Relaxed structures: MgSiSb2

The crystal structure of MgSiSb2 was changed from Pna21 to I-42d or R-3m. The composition was held, and the atoms and the lattice relaxed within each structure's symmetry.

MgSiSb2 (I-42d), relaxed in PBE (VASP):
{"group": "I-42d", "cell": {"a": 6.438, "c": 11.966}, "sites": [["Mg", "4a", 0, 0, 0], ["Sb", "8d", 0.2205, 0.75, 0.625], ["Si", "4b", 0, 0, 0.5]]}

MgSiSb2 (R-3m), relaxed in PBE (VASP):
{"group": "R-3m", "cell": {"a": 3.939, "c": 21.822}, "sites": [["Mg", "3a", 0, 0, 0], ["Sb", "6c", 0, 0, 0.2406], ["Si", "3b", 0, 0, 0.5]]}
